Relaxed structures: InAlP2

The amount of Zn in InAlP2 was varied, by putting it in place of one In atom (site 3 of 3) in cells of 36 and 24 atoms. In each cell the atoms and the lattice relaxed.

InAlP2 (Cm), relaxed in r2SCAN (VASP):
{"group": "Cm", "cell": {"a": 13.318, "b": 4.014, "c": 11.374, "beta": 115.25}, "sites": [["Al", "2a", 0.0003, 0, 0.9953], ["Al", "2a", 0.0019, 0, 0.5055], ["Al", "2a", 0.163, 0.5, 0.8317], ["In", "2a", 0.1653, 0.5, 0.332], ["In", "2a", 0.334, 0, 0.1612], ["In", "2a", 0.3353, 0, 0.6731], ["P", "2a", 0.0025, 0.5, 0.1093], ["P", "2a", 0.0064, 0.5, 0.6245], ["P", "2a", 0.1566, 0, 0.9453], ["P", "2a", 0.1596, 0, 0.463], ["P", "2a", 0.3313, 0.5, 0.8066], ["P", "2a", 0.3436, 0.5, 0.3025]]}

Zn substituting for In (site 3 of 3) in InAlP2 (Cm), 11.1% Zn, relaxed in r2SCAN (VASP):
36
Lattice="6.63 -5.9596 -0.0244 -6.63 -5.9596 0.0244 4.8595 0 -10.31" pbc="T T T"
Al 4.851 -7.915 -10.285
Al 11.414 -5.96 -10.297
Al 4.851 -4.004 -10.285
P 9.085 -5.96 -9.872
P 2.527 -7.946 -9.753
P 2.527 -3.973 -9.753
Al 1.895 -9.962 -8.602
Al 1.879 -5.96 -8.584
Al 1.895 -1.958 -8.602
P 6.164 -7.95 -8.324
P -0.484 -5.96 -8.312
P 6.164 -3.97 -8.324
In 5.452 -9.935 -6.94
In 5.453 -5.96 -6.941
In 5.452 -1.985 -6.94
P 2.947 -9.928 -6.445
P 2.941 -5.96 -6.443
P 2.947 -1.991 -6.445
Al 2.444 -7.943 -5.183
Al 9.081 -5.96 -5.239
Al 2.444 -3.976 -5.183
P 0.128 -7.953 -4.755
P 6.773 -5.96 -4.782
P 0.128 -3.966 -4.755
In 5.992 -7.937 -3.416
In -0.541 -5.96 -3.358
In 5.992 -3.982 -3.416
P 3.5 -7.822 -3.07
P -3.067 -5.96 -3.098
P 3.5 -4.097 -3.07
In 2.987 -9.887 -1.683
In 2.987 -2.032 -1.683
Zn 2.977 -5.96 -1.642
P 0.499 -9.93 -1.129
P 0.637 -5.96 -1.136
P 0.499 -1.989 -1.129

Zn substituting for In (site 3 of 3) in InAlP2 (Cm), 11.1% Zn, relaxed in PBEsol (VASP):
36
Lattice="6.6123 -5.9465 -0.0246 -6.6123 -5.9465 0.0246 4.8469 0 -10.2819" pbc="T T T"
Al 4.837 -7.895 -10.263
Al 11.38 -5.946 -10.272
Al 4.837 -3.998 -10.263
P 9.051 -5.946 -9.859
P 2.515 -7.929 -9.733
P 2.515 -3.964 -9.733
Al 1.891 -9.941 -8.58
Al 1.873 -5.946 -8.561
Al 1.891 -1.952 -8.58
P 6.145 -7.933 -8.298
P -0.487 -5.946 -8.285
P 6.145 -3.96 -8.298
In 5.437 -9.913 -6.919
In 5.438 -5.946 -6.921
In 5.437 -1.98 -6.919
P 2.943 -9.905 -6.428
P 2.937 -5.946 -6.425
P 2.943 -1.988 -6.428
Al 2.443 -7.926 -5.165
Al 9.06 -5.946 -5.223
Al 2.443 -3.967 -5.165
P 6.75 -5.946 -4.767
P 0.124 -7.935 -4.74
P 0.124 -3.958 -4.74
In 5.974 -7.921 -3.408
In 5.974 -3.971 -3.408
In -0.54 -5.946 -3.347
P -3.055 -5.946 -3.081
P 3.491 -7.797 -3.049
P 3.491 -4.096 -3.049
In 2.979 -9.865 -1.682
In 2.979 -2.028 -1.682
Zn 2.976 -5.946 -1.638
P 0.502 -9.908 -1.132
P 0.653 -5.946 -1.141
P 0.502 -1.985 -1.132

Zn substituting for In (site 3 of 3) in InAlP2 (Cm), 16.7% Zn, relaxed in r2SCAN (VASP):
24
Lattice="-6.6168 1.9777 0.0301 0.0006 7.9129 -0.0008 -1.7578 -1.9773 -10.2732" pbc="T T T"
Al -1.768 2.012 -10.252
Al -1.811 5.903 -10.259
P -4.145 5.926 -9.821
P -4.087 1.985 -9.717
Al -4.721 -0.031 -8.584
Al -4.721 3.987 -8.56
P -7.076 3.957 -8.258
P -7.083 7.913 -8.28
In -7.793 1.971 -6.878
In -7.784 5.942 -6.872
P -3.68 -0.005 -6.425
P -3.668 3.965 -6.4
Al -4.167 1.971 -5.16
Al -4.163 5.945 -5.141
P -6.478 1.974 -4.725
P -6.484 5.941 -4.708
In -0.634 1.97 -3.385
In -0.591 5.945 -3.341
P -3.124 1.865 -3.04
P -3.096 6.045 -3.032
In -3.631 3.958 -1.665
Zn -3.638 7.906 -1.611
P -6.113 3.955 -1.096
P -5.977 7.916 -1.113

Zn substituting for In (site 3 of 3) in InAlP2 (Cm), 16.7% Zn, relaxed in PBEsol (VASP):
24
Lattice="-6.5976 1.9728 0.0305 0.0014 7.8959 -0.0005 -1.7524 -1.9736 -10.2426" pbc="T T T"
Al -1.764 2.009 -10.226
Al -1.81 5.887 -10.232
P -4.142 5.912 -9.806
P -4.079 1.98 -9.694
Al -4.705 -0.034 -8.56
Al -4.704 3.979 -8.534
P -7.064 7.896 -8.252
P -7.058 3.945 -8.229
In -7.771 1.965 -6.854
In -7.76 5.928 -6.85
P -3.667 -0.006 -6.405
P -3.652 3.957 -6.379
Al -4.149 1.967 -5.141
Al -4.146 5.931 -5.119
P -6.462 1.969 -4.708
P -6.469 5.928 -4.69
In -0.633 1.967 -3.374
In -0.593 5.932 -3.33
P -3.114 1.852 -3.017
P -3.086 6.041 -3.008
In -3.617 3.949 -1.667
Zn -3.628 7.89 -1.61
P -6.089 3.945 -1.097
P -5.946 7.899 -1.117
